Relaxed structures: ScSi

Films of ScSi with (001) faces were cut to different thicknesses. Each has the bulk's composition, and bare surfaces. The in-plane lattice was held at the bulk's, and all atoms relaxed.

The (001) surface of ScSi (Cmcm), 5.5 Å film, relaxed in PBEsol (Quantum ESPRESSO):
6
Lattice="3.9484 0 0 -1.9742 4.9089 0 0 0 16.6375" pbc="T T F"
Si 1.974 0.674 6.397
Sc 1.974 3.617 6.471
Sc 0 1.386 8.319
Si 0 4.192 8.319
Si 1.974 0.674 10.24
Sc 1.974 3.617 10.167

The (001) surface of ScSi (Cmcm), 7.3 Å film, relaxed in PBEsol (Quantum ESPRESSO):
8
Lattice="3.9484 0 0 -1.9742 4.9089 0 0 0 18.4563" pbc="T T F"
Si 1.974 0.607 6.394
Sc 1.974 3.549 6.499
Sc 0 1.354 8.27
Si 0 4.121 8.29
Si 1.974 0.788 10.166
Sc 1.974 3.555 10.186
Sc 0 1.36 11.957
Si 0 4.302 12.063

The (001) surface of ScSi (Cmcm), 9.1 Å film, relaxed in PBEsol (Quantum ESPRESSO):
10
Lattice="3.9484 0 0 -1.9742 4.9089 0 0 0 20.275" pbc="T T F"
Si 1.974 0.644 6.371
Sc 1.974 3.582 6.501
Sc 0 1.388 8.27
Si 0 4.17 8.286
Si 1.974 0.846 10.138
Sc 1.974 3.564 10.138
Sc 0 1.388 12.005
Si 0 4.17 11.989
Sc 1.974 3.582 13.774
Si 1.974 0.644 13.904

The (001) surface of ScSi (Cmcm), 10.9 Å film, relaxed in PBEsol (Quantum ESPRESSO):
12
Lattice="3.9484 0 0 -1.9742 4.9089 0 0 0 22.0938" pbc="T T F"
Si 1.974 0.62 6.373
Sc 1.974 3.543 6.513
Sc 0 1.351 8.27
Si 0 4.142 8.282
Si 1.974 0.806 10.14
Sc 1.974 3.543 10.134
Sc 0 1.366 11.96
Si 0 4.103 11.954
Si 1.974 0.767 13.812
Sc 1.974 3.558 13.824
Sc 0 1.366 15.581
Si 0 4.289 15.721
